Relaxed structures: TiMo3

Films of TiMo3 with (010) faces were cut to different thicknesses. Each has the bulk's composition, and bare surfaces. Indices refer to the conventional cell of the ordered crystal (Cmmm). On the cubic axes of the simpler crystal in which Ti and Mo aren't told apart, (010) is of the type {110}. The in-plane lattice was held at the bulk's, and all atoms relaxed.

TiMo3 (Cmmm), relaxed in r2SCAN+SOC:
{"group": "Cmmm", "cell": {"a": 3.158, "b": 4.504, "c": 8.844}, "sites": [["Mo", "2b", 0, 0.5, 0], ["Mo", "4k", 0, 0, 0.2478], ["Ti", "2c", 0, 0.5, 0.5]]}

The (010) surface of TiMo3 (Cmmm), 4.5 Å film, relaxed in r2SCAN:
8
Lattice="8.8417 0 0 0 3.1585 0 0 0 15.2397" pbc="T T F"
Ti 4.421 0 6.451
Mo 2.304 1.579 6.633
Mo 6.538 1.579 6.633
Mo 0 0 6.676
Mo 2.304 0 8.607
Mo 6.538 0 8.607
Mo 0 1.579 8.564
Ti 4.421 1.579 8.788

The (010) surface of TiMo3 (Cmmm), 4.5 Å film, relaxed in PBEsol:
8
Lattice="8.7765 0 0 0 3.1262 0 0 0 15.2397" pbc="T T F"
Ti 4.388 0 6.465
Mo 2.28 1.563 6.63
Mo 6.496 1.563 6.63
Mo 0 0 6.675
Mo 2.28 0 8.609
Mo 6.496 0 8.609
Mo 0 1.563 8.565
Ti 4.388 1.563 8.775

The (010) surface of TiMo3 (Cmmm), 4.5 Å film, relaxed in r2SCAN+SOC:
8
Lattice="8.8448 0 0 0 3.1582 0 0 0 15.2397" pbc="T T F"
Ti 4.422 0 6.452
Mo 2.303 1.579 6.632
Mo 6.541 1.579 6.632
Mo 0 0 6.675
Mo 2.303 0 8.607
Mo 6.541 0 8.607
Mo 0 1.579 8.565
Ti 4.422 1.579 8.788

The (010) surface of TiMo3 (Cmmm), 6.7 Å film, relaxed in r2SCAN:
12
Lattice="8.8417 0 0 0 3.1585 0 0 0 17.4794" pbc="T T F"
Ti 4.421 0 6.44
Mo 0 0 6.577
Mo 2.171 1.579 6.597
Mo 6.671 1.579 6.597
Mo 2.216 0 8.74
Mo 6.626 0 8.74
Mo 0 1.579 8.74
Ti 4.421 1.579 8.74
Mo 0 0 10.902
Mo 2.171 1.579 10.882
Mo 6.671 1.579 10.882
Ti 4.421 0 11.039

The (010) surface of TiMo3 (Cmmm), 6.7 Å film, relaxed in PBEsol:
12
Lattice="8.7765 0 0 0 3.1262 0 0 0 17.4794" pbc="T T F"
Ti 4.388 0 6.462
Mo 0 0 6.59
Mo 2.162 1.563 6.605
Mo 6.614 1.563 6.605
Mo 2.207 0 8.74
Mo 6.569 0 8.74
Mo 0 1.563 8.74
Ti 4.388 1.563 8.74
Mo 0 0 10.89
Mo 2.162 1.563 10.874
Mo 6.614 1.563 10.874
Ti 4.388 0 11.018

The (010) surface of TiMo3 (Cmmm), 6.7 Å film, relaxed in r2SCAN+SOC:
12
Lattice="8.8448 0 0 0 3.1582 0 0 0 17.4794" pbc="T T F"
Ti 4.422 0 6.441
Mo 0 0 6.577
Mo 2.172 1.579 6.596
Mo 6.672 1.579 6.596
Mo 2.217 0 8.74
Mo 6.628 0 8.74
Mo 0 1.579 8.74
Ti 4.422 1.579 8.74
Mo 0 0 10.902
Mo 2.172 1.579 10.883
Mo 6.672 1.579 10.883
Ti 4.422 0 11.039

The (010) surface of TiMo3 (Cmmm), 9.0 Å film, relaxed in r2SCAN:
16
Lattice="8.8417 0 0 0 3.1585 0 0 0 19.7192" pbc="T T F"
Ti 4.421 0 6.444
Mo 0 0 6.584
Mo 2.172 1.579 6.595
Mo 6.67 1.579 6.595
Mo 2.206 0 8.739
Mo 6.636 0 8.739
Mo 0 1.579 8.729
Ti 4.421 1.579 8.7
Mo 0 0 10.99
Ti 4.421 0 11.02
Mo 2.206 1.579 10.98
Mo 6.636 1.579 10.98
Mo 2.172 0 13.124
Mo 6.67 0 13.124
Mo 0 1.579 13.135
Ti 4.421 1.579 13.275

The (010) surface of TiMo3 (Cmmm), 9.0 Å film, relaxed in PBEsol:
16
Lattice="8.7765 0 0 0 3.1262 0 0 0 19.7192" pbc="T T F"
Ti 4.388 0 6.475
Mo 0 0 6.609
Mo 2.163 1.563 6.609
Mo 6.613 1.563 6.609
Mo 2.195 0 8.748
Mo 6.581 0 8.748
Mo 0 1.563 8.736
Ti 4.388 1.563 8.71
Mo 0 0 10.983
Ti 4.388 0 11.009
Mo 2.195 1.563 10.971
Mo 6.581 1.563 10.971
Mo 2.163 0 13.11
Mo 6.613 0 13.11
Mo 0 1.563 13.11
Ti 4.388 1.563 13.244

The (010) surface of TiMo3 (Cmmm), 9.0 Å film, relaxed in r2SCAN+SOC:
16
Lattice="8.8448 0 0 0 3.1582 0 0 0 19.7192" pbc="T T F"
Ti 4.422 0 6.444
Mo 0 0 6.584
Mo 2.173 1.579 6.595
Mo 6.672 1.579 6.595
Mo 2.207 0 8.739
Mo 6.638 0 8.739
Mo 0 1.579 8.729
Ti 4.422 1.579 8.7
Mo 0 0 10.99
Ti 4.422 0 11.02
Mo 2.207 1.579 10.98
Mo 6.638 1.579 10.98
Mo 2.173 0 13.124
Mo 6.672 0 13.124
Mo 0 1.579 13.136
Ti 4.422 1.579 13.276

The (010) surface of TiMo3 (Cmmm), 11.2 Å film, relaxed in r2SCAN+SOC:
20
Lattice="8.8448 0 0 0 3.1582 0 0 0 21.9589" pbc="T T F"
Ti 4.422 0 6.425
Mo 0 0 6.604
Mo 2.18 1.579 6.588
Mo 6.665 1.579 6.588
Mo 2.213 0 8.733
Mo 6.632 0 8.733
Mo 0 1.579 8.73
Ti 4.422 1.579 8.686
Mo 0 0 10.979
Ti 4.422 0 10.979
Mo 2.187 1.579 10.979
Mo 6.658 1.579 10.979
Mo 2.213 0 13.226
Mo 6.632 0 13.226
Mo 0 1.579 13.229
Ti 4.422 1.579 13.273
Mo 0 0 15.355
Mo 2.18 1.579 15.371
Mo 6.665 1.579 15.371
Ti 4.422 0 15.534
